Relaxed structures: MgCdSn2O6

The amount of Al in MgCdSn2O6 was varied, by putting it in place of one Sn atom (site 2 of 2) in cells of 40 and 20 atoms. In each cell the atoms and the lattice relaxed.

Al substituting for Sn (site 2 of 2) in MgCdSn2O6 (R3), 12.5% Al, spin-polarized, relaxed in PBEsol (VASP):
{"group": "R3", "cell": {"a": 10.703, "c": 14.37}, "sites": [["Al", "3a", 0, 0, 0.1537], ["Cd", "3a", 0, 0, 0.3625], ["Cd", "9b", 0.1676, 0.8275, 0.7047], ["Mg", "3a", 0, 0, 0.6425], ["Mg", "9b", 0.1662, 0.3334, 0.9766], ["O", "9b", 0.0089, 0.1781, 0.5776], ["O", "9b", 0.0123, 0.6773, 0.5779], ["O", "9b", 0.0325, 0.8653, 0.0878], ["O", "9b", 0.0336, 0.3531, 0.0825], ["O", "9b", 0.147, 0.6823, 0.0836], ["O", "9b", 0.1523, 0.0092, 0.2405], ["O", "9b", 0.1537, 0.1351, 0.7506], ["O", "9b", 0.1642, 0.4873, 0.5771], ["Sn", "3a", 0, 0, 0.8515], ["Sn", "9b", 0.0018, 0.5006, 0.1529], ["Sn", "9b", 0.0087, 0.5038, 0.8516]]}

Al substituting for Sn (site 2 of 2) in MgCdSn2O6 (R3), 25% Al, spin-polarized, relaxed in PBEsol (VASP):
20
Lattice="-2.6524 4.594 0 2.6524 4.594 0 2.6524 1.5313 -9.5432" pbc="T T T"
Mg 2.652 4.594 -9.163
O 0.837 4.407 -8.201
O 3.398 6.26 -8.201
O 1.07 7.71 -8.201
Sn 0 6.125 -7.408
Al 2.652 7.657 -6.95
O 1.62 2.755 -6.016
O 1.576 6.408 -6.016
O 2.109 9.214 -6.016
Cd 2.652 4.594 -5.396
Mg 0 6.125 -4.499
O 0.845 1.412 -3.517
O 1.007 4.619 -3.517
O 0.801 7.751 -3.517
Sn 0 3.063 -2.669
Sn 2.652 4.594 -2.207
O 1.524 3.236 -1.187
O -0.912 4.296 -1.187
O 2.04 6.25 -1.187
Cd 0 6.125 -0.379
